Crystal record: Y5ScIr3Pd3 (Imm2)

Y5ScIr3Pd3 was modelled from Sc2RhPd (Fm-3m) by replacing 83.3% of the Sc by Y in an ordered pattern, then replacing Rh by Ir.

How was it computed?
The geometry is from r2SCAN (our DFT code, 500 eV cutoff) under symmetry constraints. Single-point runs followed with the hybrid HSE06 (our DFT code). Values from PBEsol (our DFT code) and the machine-learned potential MACE-MPA-0 follow a separate relaxation.

Computing times, on virtual CPUs of a shared AMD EPYC server
Method | k-points | One run
r2SCAN (our DFT code) | 6×6×6 | 2.6 min on 1 CPU
r2SCAN (VASP) | 6×6×6 | not given
PBEsol (our DFT code) | 6×6×6 | 84 s on 1 CPU
r2SCAN+SOC (our DFT code) | 6×6×6 | 3.1 min on 6 CPUs
HISS (our DFT code) | 6×6×6 | 3.7 min on 12 CPUs
HSE06 (our DFT code) | 6×6×6 | 4.9 min on 12 CPUs
MACE-MPA-0 | n/a | under 1 s on 1 CPU
PBEsol+DMFT (w2dynamics) | 8×8×8 | not given
One run is the wall time to compute the 12-atom cell from scratch, at fixed geometry with those k-points, plus any analysis of its bands, orbitals and charges, which differs between methods. DMFT's k-points and times are for primitive cells, which can have fewer atoms, and one run covers its bands and all the iterations of its loop.

HSE06 tends to make a metal's bands too wide and its moments too large, so a GGA is often nearer to measurement. The density of states is a broadened average over interpolated bands, and can be 20% or more from the value at the Fermi level itself.

Where are the atoms?
{"space_group": "Imm2 (No. 44)", "abc_angstrom": [4.841, 14.558, 6.806], "angles": [90, 90, 90], "sites": [["Y", "4d", 0, 0.1658, 0.7497], ["Y", "2b", 0.5, 0, 0.251], ["Sc", "2b", 0, 0.5, 0.2495], ["Y", "4d", 0, 0.1665, 0.2504], ["Ir", "2a", 0, 0, 0.9905], ["Ir", "4d", 0, 0.3373, 0.0059], ["Pd", "4d", 0, 0.3397, 0.4919], ["Pd", "2a", 0, 0, 0.5133]]}

What does the calculation predict?
Formation energy (eV/atom): r2SCAN gives −0.948, PBEsol gives −0.857, MACE-MPA-0 gives −0.880
Volume per atom (Å³): r2SCAN gives 19.99, PBEsol gives 19.44, MACE-MPA-0 gives 20.35
Bulk modulus (GPa): PBEsol gives 125, MACE-MPA-0 gives 113
Density of states within 0.4 eV of E_F (states/eV per atom): r2SCAN gives 0.47, HSE06 gives 0.40, PBEsol gives 0.50
Shear modulus (GPa): PBEsol gives 41, MACE-MPA-0 gives 35
Debye temperature from elasticity (K): PBEsol gives 253, MACE-MPA-0 gives 236

It has no band gap in r2SCAN. It has none in HISS or HSE06 either. Dynamical mean-field theory (PBEsol+DMFT in w2dynamics; U = 5.1 eV and J = 0.7 eV on Pd d) describes the paramagnet at 600 K. Such results depend on U and J. The paramagnet is a Fermi liquid. It has a mass enhancement of 1.0 and no large unscreened d moment.

What is known of its stability?
At 0 K, PBEsol finds no imaginary vibration at the zone centre.